Relaxed structures: SnPb3O4

Sheets with different numbers of (001) layers were taken from layered SnPb3O4, stacked as in the bulk. Each sheet stands free in vacuum, and its atoms and in-plane lattice relaxed.

SnPb3O4 (I4mm), relaxed in rev-vdW-DF2 (VASP):
{"group": "I4mm", "cell": {"a": 5.628, "c": 10.006}, "sites": [["O", "8c", 0.2444, 0.2444, 0.7469], ["Pb", "2a", 0, 0, 0.1287], ["Pb", "4b", 0, 0.5, 0.3715], ["Sn", "2a", 0, 0, 0.6409]]}

A sheet of SnPb3O4 (I4mm), 1 layer, relaxed in rev-vdW-DF2 (VASP):
8
Lattice="5.573 0 0 0 5.573 0 0 0 15.4385" pbc="T T F"
Pb 4.18 1.393 6.492
Pb 1.393 4.18 6.492
O 0.025 0.025 7.728
O 2.762 0.025 7.728
O 0.025 2.762 7.728
O 2.762 2.762 7.728
Sn 1.393 1.393 8.839
Pb 4.18 4.18 8.979

A sheet of SnPb3O4 (I4mm), 2 layers, relaxed in rev-vdW-DF2 (VASP):
16
Lattice="5.5955 0 0 0 5.5955 0 0 0 20.8496" pbc="T T F"
Pb 4.197 1.399 6.641
Pb 1.399 4.197 6.641
O 0.027 0.027 7.869
O 2.771 0.027 7.869
O 0.027 2.771 7.869
O 2.771 2.771 7.869
Sn 1.399 1.399 8.968
Pb 4.197 4.197 9.109
Pb 4.197 1.399 11.772
Pb 1.399 4.197 11.772
O 2.825 2.825 12.998
O 5.568 2.825 12.998
O 2.825 5.568 12.998
O 5.568 5.568 12.998
Sn 4.197 4.197 14.105
Pb 1.399 1.399 14.237
